Relaxed structures: MoP

A uniaxial stress strained MoP along [11-20]. Positive strain is tensile. The atoms and the rest of the lattice relaxed, so that the only stress is the imposed one.

MoP (P-6m2), +1.2% uniaxial strain along [11-20], relaxed in PBE (VASP):
{"group": "Amm2", "cell": {"a": 3.186, "b": 3.28, "c": 5.596}, "sites": [["Mo", "2a", 0, 0, 0.9993], ["P", "2b", 0.5, 0, 0.3341]]}

MoP (P-6m2), +2.4% uniaxial strain along [11-20], relaxed in PBE (VASP):
{"group": "Amm2", "cell": {"a": 3.178, "b": 3.319, "c": 5.578}, "sites": [["Mo", "2a", 0, 0, 0.9986], ["P", "2b", 0.5, 0, 0.3348]]}

MoP (P-6m2), +3.6% uniaxial strain along [11-20], relaxed in PBE (VASP):
{"group": "Amm2", "cell": {"a": 3.169, "b": 3.358, "c": 5.56}, "sites": [["Mo", "2a", 0, 0, 0.9978], ["P", "2b", 0.5, 0, 0.3355]]}

MoP (P-6m2), +3.6% uniaxial strain along [11-20], relaxed in PBEsol (ABINIT):
{"group": "Amm2", "cell": {"a": 3.152, "b": 3.327, "c": 5.509}, "sites": [["Mo", "2a", 0, 0, 0.9977], ["P", "2b", 0.5, 0, 0.3356]]}

MoP (P-6m2), +3.6% uniaxial strain along [11-20], other dimensions held, relaxed in PBE (VASP):
{"group": "Amm2", "cell": {"a": 3.194, "b": 3.358, "c": 5.614}, "sites": [["Mo", "2a", 0, 0, 0.9984], ["P", "2b", 0.5, 0, 0.3349]]}
